Relaxed structures: PdCu3

The amount of Mo in PdCu3 was varied, by putting it in place of one Pd atom in cells of 32 and 16 atoms. In each cell the atoms and the lattice relaxed.

Mo substituting for Pd in PdCu3 (Pm-3m), 12.5% Mo, relaxed in r2SCAN:
{"group": "Pm-3m", "cell": {"a": 7.353}, "sites": [["Cu", "12i", 0, 0.2495, 0.2495], ["Cu", "12j", 0.2509, 0.2509, 0.5], ["Mo", "1a", 0, 0, 0], ["Pd", "1b", 0.5, 0.5, 0.5], ["Pd", "3c", 0, 0.5, 0.5], ["Pd", "3d", 0, 0, 0.5]]}

Mo substituting for Pd in PdCu3 (Pm-3m), 12.5% Mo, relaxed in PBEsol:
{"group": "Pm-3m", "cell": {"a": 7.317}, "sites": [["Cu", "12i", 0, 0.2496, 0.2496], ["Cu", "12j", 0.2508, 0.2508, 0.5], ["Mo", "1a", 0, 0, 0], ["Pd", "1b", 0.5, 0.5, 0.5], ["Pd", "3c", 0, 0.5, 0.5], ["Pd", "3d", 0, 0, 0.5]]}

Mo substituting for Pd in PdCu3 (Pm-3m), 12.5% Mo, relaxed in r2SCAN+SOC:
{"group": "Pm-3m", "cell": {"a": 7.353}, "sites": [["Cu", "12i", 0, 0.2495, 0.2495], ["Cu", "12j", 0.2509, 0.2509, 0.5], ["Mo", "1a", 0, 0, 0], ["Pd", "1b", 0.5, 0.5, 0.5], ["Pd", "3c", 0, 0.5, 0.5], ["Pd", "3d", 0, 0, 0.5]]}

Mo substituting for Pd in PdCu3 (Pm-3m), 12.5% Mo, relaxed in HSE06:
{"group": "Pm-3m", "cell": {"a": 7.431}, "sites": [["Cu", "12i", 0, 0.2489, 0.2489], ["Cu", "12j", 0.251, 0.251, 0.5], ["Mo", "1a", 0, 0, 0], ["Pd", "1b", 0.5, 0.5, 0.5], ["Pd", "3c", 0, 0.5, 0.5], ["Pd", "3d", 0, 0, 0.5]]}

Mo substituting for Pd in PdCu3 (Pm-3m), 25% Mo, relaxed in r2SCAN:
{"group": "Im-3m", "cell": {"a": 7.368}, "sites": [["Cu", "24h", 0, 0.2486, 0.2486], ["Mo", "2a", 0, 0, 0], ["Pd", "6b", 0, 0, 0.5]]}

Mo substituting for Pd in PdCu3 (Pm-3m), 25% Mo, relaxed in PBEsol:
{"group": "Im-3m", "cell": {"a": 7.33}, "sites": [["Cu", "24h", 0, 0.2488, 0.2488], ["Mo", "2a", 0, 0, 0], ["Pd", "6b", 0, 0, 0.5]]}

Mo substituting for Pd in PdCu3 (Pm-3m), 25% Mo, relaxed in r2SCAN+SOC:
{"group": "Im-3m", "cell": {"a": 7.368}, "sites": [["Cu", "24h", 0, 0.2486, 0.2486], ["Mo", "2a", 0, 0, 0], ["Pd", "6b", 0, 0, 0.5]]}

Mo substituting for Pd in PdCu3 (Pm-3m), 25% Mo, relaxed in HSE06:
{"group": "Im-3m", "cell": {"a": 7.444}, "sites": [["Cu", "24h", 0, 0.248, 0.248], ["Mo", "2a", 0, 0, 0], ["Pd", "6b", 0, 0, 0.5]]}
